Relaxed structures: In2GaAs3

In In2GaAs3, every As atom was replaced by N, P or Sb. Each began in the structure of In2GaAs3, and the atoms and the lattice relaxed within its symmetry.

In2GaAs3 (Cm), relaxed in PBEsol (VASP):
{"group": "Cm", "cell": {"a": 21.834, "b": 4.203, "c": 7.295, "beta": 109.36}, "sites": [["As", "2a", 0.0038, 0.5, 0.5172], ["As", "2a", 0.1634, 0, 0.815], ["As", "2a", 0.1636, 0.5, 0.3466], ["As", "2a", 0.3324, 0.5, 0.1677], ["As", "2a", 0.341, 0, 0.6718], ["As", "2a", 0.496, 0.5, 0.9828], ["Ga", "2a", 0.1234, 0.5, 0.6263], ["Ga", "2a", 0.4603, 0, 0.7909], ["In", "2a", 0.1237, 0, 0.1211], ["In", "2a", 0.2913, 0, 0.9517], ["In", "2a", 0.2913, 0.5, 0.464], ["In", "2a", 0.4598, 0.5, 0.295]]}

In2GaN3 (Cm), relaxed in PBEsol (VASP):
{"group": "Cm", "cell": {"a": 17.696, "b": 3.398, "c": 5.929, "beta": 109.14}, "sites": [["Ga", "2a", 0.1229, 0.5, 0.6251], ["Ga", "2a", 0.4602, 0, 0.7903], ["In", "2a", 0.1224, 0, 0.1186], ["In", "2a", 0.2906, 0, 0.9492], ["In", "2a", 0.2922, 0.5, 0.4653], ["In", "2a", 0.4608, 0.5, 0.2979], ["N", "2a", 0.006, 0.5, 0.5277], ["N", "2a", 0.1613, 0, 0.8062], ["N", "2a", 0.1627, 0.5, 0.3523], ["N", "2a", 0.3328, 0.5, 0.1676], ["N", "2a", 0.3442, 0, 0.6747], ["N", "2a", 0.4938, 0.5, 0.9751]]}

In2GaP3 (Cm), relaxed in PBEsol (VASP):
{"group": "Cm", "cell": {"a": 21.033, "b": 4.046, "c": 7.029, "beta": 109.29}, "sites": [["Ga", "2a", 0.1234, 0.5, 0.6262], ["Ga", "2a", 0.4603, 0, 0.7906], ["In", "2a", 0.1234, 0, 0.1209], ["In", "2a", 0.2912, 0, 0.9513], ["In", "2a", 0.2915, 0.5, 0.4643], ["In", "2a", 0.4599, 0.5, 0.2953], ["P", "2a", 0.0042, 0.5, 0.5186], ["P", "2a", 0.1631, 0, 0.8139], ["P", "2a", 0.1635, 0.5, 0.3475], ["P", "2a", 0.3325, 0.5, 0.1676], ["P", "2a", 0.3414, 0, 0.6722], ["P", "2a", 0.4957, 0.5, 0.9816]]}

In2GaSb3 (Cm), relaxed in PBEsol (VASP):
{"group": "Cm", "cell": {"a": 23.443, "b": 4.515, "c": 7.825, "beta": 109.42}, "sites": [["Ga", "2a", 0.1236, 0.5, 0.627], ["Ga", "2a", 0.4604, 0, 0.7912], ["In", "2a", 0.124, 0, 0.1215], ["In", "2a", 0.291, 0.5, 0.4635], ["In", "2a", 0.2916, 0, 0.9519], ["In", "2a", 0.4594, 0.5, 0.2944], ["Sb", "2a", 0.0033, 0.5, 0.5148], ["Sb", "2a", 0.1636, 0.5, 0.3451], ["Sb", "2a", 0.164, 0, 0.8173], ["Sb", "2a", 0.3323, 0.5, 0.1676], ["Sb", "2a", 0.3403, 0, 0.6706], ["Sb", "2a", 0.4966, 0.5, 0.9851]]}

In2GaP3 (Cm), held on the lattice of In2GaAs3, relaxed in PBEsol (VASP):
{"group": "Cm", "cell": {"a": 21.834, "b": 4.203, "c": 7.294, "beta": 109.35}, "sites": [["Ga", "2a", 0.1234, 0.5, 0.6249], ["Ga", "2a", 0.4596, 0, 0.7894], ["In", "2a", 0.1231, 0, 0.122], ["In", "2a", 0.2913, 0, 0.9529], ["In", "2a", 0.2924, 0.5, 0.464], ["In", "2a", 0.4598, 0.5, 0.2953], ["P", "2a", 0.004, 0.5, 0.5174], ["P", "2a", 0.1632, 0, 0.8155], ["P", "2a", 0.164, 0.5, 0.3468], ["P", "2a", 0.3327, 0.5, 0.1671], ["P", "2a", 0.3406, 0, 0.6723], ["P", "2a", 0.4959, 0.5, 0.9823]]}
